Relaxed structures: Pt3AgAu

The Au and Ag atoms of Pt3AgAu were arranged in different patterns on the sites that they share. All patterns used one cell of 15 atoms with 6 of these sites, and the atoms and the lattice relaxed.

Pt3AgAu (Cm), Cm order, relaxed in r2SCAN (VASP):
{"group": "Cm", "cell": {"a": 4.85, "b": 8.397, "c": 11.909, "beta": 97.87}, "sites": [["Ag", "2a", 0.0678, 0, 0.2011], ["Ag", "4b", 0.2654, 0.3336, 0.7988], ["Au", "2a", 0.2647, 0, 0.7986], ["Au", "4b", 0.0685, 0.333, 0.2013], ["Pt", "2a", 0.1656, 0.5, 0.9996], ["Pt", "2a", 0.3661, 0.5, 0.5981], ["Pt", "2a", 0.4686, 0, 0.4019], ["Pt", "4b", 0.1669, 0.1666, 0.9995], ["Pt", "4b", 0.3652, 0.1662, 0.5985], ["Pt", "4b", 0.4676, 0.3328, 0.4023]]}

Pt3AgAu (P1), relaxed in PBEsol (VASP):
15
Lattice="-4.1716 2.4069 -0.0039 4.1715 2.4092 0.0118 -1.3957 -0.8124 -11.6478" pbc="T T T"
Au -1.398 0.799 -9.31
Au 1.387 0.8 -9.301
Ag -0.005 3.204 -9.308
Pt -0.006 -0.005 -6.97
Pt -1.392 2.401 -6.965
Pt 1.387 2.405 -6.96
Pt -2.786 1.599 -4.687
Pt -0.002 1.599 -4.678
Pt -1.394 4.005 -4.677
Au -2.784 3.2 -2.352
Ag -1.395 0.796 -2.349
Ag -0.001 3.204 -2.34
Pt -0.002 0 -0.012
Pt -1.393 2.408 -0.011
Pt 1.389 2.401 -0.005

Pt3AgAu (Cm), R3m order, relaxed in r2SCAN (VASP):
{"group": "Cm", "cell": {"a": 4.845, "b": 2.796, "c": 11.951, "beta": 97.98}, "sites": [["Ag", "2a", 0.1, 0.5, 0.798], ["Au", "2a", 0.401, 0, 0.2008], ["Pt", "2a", 0.0004, 0, 0.9978], ["Pt", "2a", 0.1997, 0, 0.5983], ["Pt", "2a", 0.3011, 0.5, 0.4024]]}

Pt3AgAu (Cm), R3m order, relaxed in PBEsol (VASP):
{"group": "Cm", "cell": {"a": 4.815, "b": 2.779, "c": 11.785, "beta": 98.02}, "sites": [["Ag", "2a", 0.4003, 0, 0.2018], ["Au", "2a", 0.0996, 0.5, 0.7994], ["Pt", "2a", 0.0002, 0, 0.0021], ["Pt", "2a", 0.1994, 0, 0.5976], ["Pt", "2a", 0.3005, 0.5, 0.4016]]}
